Tetragonal IrNiP from first principles

This crystal was modelled from RhNiP (P4/nmm) by replacing Rh by Ir.

The geometry is from PBEsol (VASP, 450 eV cutoff) under symmetry constraints. Values from the machine-learned potential MACE-MPA-0 follow a separate relaxation.

Computing times, on virtual CPUs of a shared Intel Xeon server
Method | k-points | One run
PBEsol (VASP) | 11×11×6 | not given
r2SCAN (VASP) | 11×11×6 | not given
TM (VASP) | 11×11×6 | not given
HSE06 (VASP) | 10×10×6 | not given
HSEsol (VASP) | 10×10×6 | not given
RPA@r2SCAN (VASP) | n/a | not given
MACE-MPA-0 | n/a | under 1 s on 1 CPU
PBEsol+DMFT (w2dynamics) | 14×14×8 | 5.5 min on 8 CPUs
One run is the wall time to compute the 6-atom cell from scratch, at fixed geometry with those k-points, plus any analysis of its bands, orbitals and charges, which differs between methods. HSE06 (VASP) takes its exact exchange from every second k-point along each axis. HSEsol (VASP) takes its exact exchange from every second k-point along each axis. The RPA's time for a cell covers about twenty starts of its program, on the primitive cell and several k-meshes, which count as one run. DMFT's k-points and times are for primitive cells, which can have fewer atoms, and one run covers its bands and all the iterations of its loop.

A machine-learned potential finds that this structure, once disturbed, distorts and gains at least 7 meV per atom. The properties listed below are for a state with no moment on Ni. The formation energy's elemental references include orthorhombic P. The density of states is a broadened average over interpolated bands, and can be 20% or more from the value at the Fermi level itself.

{"space_group": "P4/nmm (No. 129, origin choice 1)", "abc_angstrom": [3.505, 3.505, 5.825], "angles": [90, 90, 90], "sites": [["P", "2c", 0, 0.5, 0.2458], ["Ni", "2a", 0, 0, 0], ["Ir", "2c", 0.5, 0, 0.3686]]}

Formation energy (eV/atom): PBEsol gives −0.465, MACE-MPA-0 gives −0.371
Volume per atom (Å³): PBEsol gives 11.93, MACE-MPA-0 gives 12.11
Bulk modulus (GPa): PBEsol gives 271, MACE-MPA-0 gives 231
Density of states at E_F (states/eV per atom): PBEsol gives 0.11
Shear modulus (GPa): PBEsol gives 84, MACE-MPA-0 gives 53
Debye temperature from elasticity (K): PBEsol gives 372, MACE-MPA-0 gives 298
Highest phonon at Γ (cm⁻¹): PBEsol gives 507, MACE-MPA-0 gives 424

It has no band gap in PBEsol, and the states at the Fermi level are mainly Ni d and Ir d. It has none in HSE06 or HSEsol either. Dynamical mean-field theory (PBEsol+DMFT in w2dynamics; U = 8.5 eV and J = 0.93 eV on Ni d; a static U of 2 eV on P p) describes the paramagnet at 600 K. Such results depend on U and J, and some true Mott insulators stay metals. The paramagnet is a Fermi liquid. It has a mass enhancement of 1.1 and no large unscreened d moment.

At 0 K, PBEsol finds no imaginary vibration at the zone centre. The RPA's numerical error is about 5 meV per atom in a crystal with a clear gap and 15 in one without, or at times three times that, so it doesn't resolve smaller differences. Its formation energies count from magnetic elements whose own energies can be 0.1 to 0.2 eV per atom off. In RPA@r2SCAN (VASP), at the PBEsol geometry and so with some strain energy, this crystal's formation energy from the elements is −0.342 eV/atom.